Relaxed structures: La4AlSbSe2

In La4AlSbSe2, a fraction x of the Se atoms was replaced by S. Every composition used one cell of 16 atoms with 4 of these sites, and the atoms and the lattice relaxed.

La4AlSbSe2 (P2/m), relaxed in r2SCAN:
{"group": "P2/m", "cell": {"a": 7.791, "b": 4.386, "c": 7.796, "beta": 108.72}, "sites": [["Al", "1a", 0, 0, 0], ["La", "2m", 0.2553, 0, 0.7564], ["La", "2n", 0.257, 0.5, 0.2513], ["Sb", "1f", 0, 0.5, 0.5], ["Se", "1e", 0.5, 0.5, 0], ["Se", "1g", 0.5, 0, 0.5]]}

La8Al2Sb2Se3S (C2/m), relaxed in HSE06:
{"group": "C2/m", "cell": {"a": 15.449, "b": 8.687, "c": 9.005, "beta": 125.61}, "sites": [["Al", "4e", 0.25, 0.25, 0], ["La", "4i", 0.2445, 0.5, 0.2494], ["La", "4i", 0.2472, 0, 0.2523], ["La", "8j", 0.0002, 0.253, 0.7594], ["S", "2b", 0, 0.5, 0], ["Sb", "2c", 0, 0, 0.5], ["Sb", "2d", 0, 0.5, 0.5], ["Se", "2a", 0, 0, 0], ["Se", "4f", 0.25, 0.25, 0.5]]}

La4AlSbSeS (P-1), relaxed in HSE06:
{"group": "P-1", "cell": {"a": 8.648, "b": 8.808, "c": 8.83, "alpha": 61.12, "beta": 60.74, "gamma": 60.68}, "sites": [["Al", "1a", 0, 0, 0], ["Al", "1d", 0.5, 0, 0], ["La", "2i", 0.2404, 0.7471, 0.2643], ["La", "2i", 0.2434, 0.2436, 0.2632], ["La", "2i", 0.2471, 0.7594, 0.7406], ["La", "2i", 0.2492, 0.2559, 0.7381], ["S", "1b", 0, 0, 0.5], ["S", "1g", 0, 0.5, 0.5], ["Sb", "1c", 0, 0.5, 0], ["Sb", "1e", 0.5, 0.5, 0], ["Se", "1f", 0.5, 0, 0.5], ["Se", "1h", 0.5, 0.5, 0.5]]}

La8Al2Sb2SeS3 (C2/m), relaxed in HSE06:
{"group": "C2/m", "cell": {"a": 15.269, "b": 8.61, "c": 8.92, "beta": 125.46}, "sites": [["Al", "2a", 0, 0, 0], ["Al", "2b", 0, 0.5, 0], ["La", "4i", 0.2463, 0, 0.7331], ["La", "4i", 0.2497, 0.5, 0.7369], ["La", "8j", 0.0058, 0.2462, 0.2648], ["S", "2c", 0, 0, 0.5], ["S", "4f", 0.25, 0.25, 0.5], ["Sb", "4e", 0.25, 0.25, 0], ["Se", "2d", 0, 0.5, 0.5]]}

La4AlSbS2 (P2/m), relaxed in r2SCAN:
{"group": "P2/m", "cell": {"a": 7.615, "b": 4.309, "c": 7.678, "beta": 108.68}, "sites": [["Al", "1a", 0, 0, 0], ["La", "2m", 0.2407, 0, 0.7328], ["La", "2n", 0.256, 0.5, 0.2684], ["S", "1f", 0, 0.5, 0.5], ["S", "1g", 0.5, 0, 0.5], ["Sb", "1e", 0.5, 0.5, 0]]}

La4AlSbS2 (P2/m), relaxed in HSE06:
{"group": "P2/m", "cell": {"a": 7.563, "b": 4.283, "c": 7.664, "beta": 108.59}, "sites": [["Al", "1a", 0, 0, 0], ["La", "2m", 0.2409, 0, 0.7324], ["La", "2n", 0.2566, 0.5, 0.2691], ["S", "1f", 0, 0.5, 0.5], ["S", "1g", 0.5, 0, 0.5], ["Sb", "1e", 0.5, 0.5, 0]]}
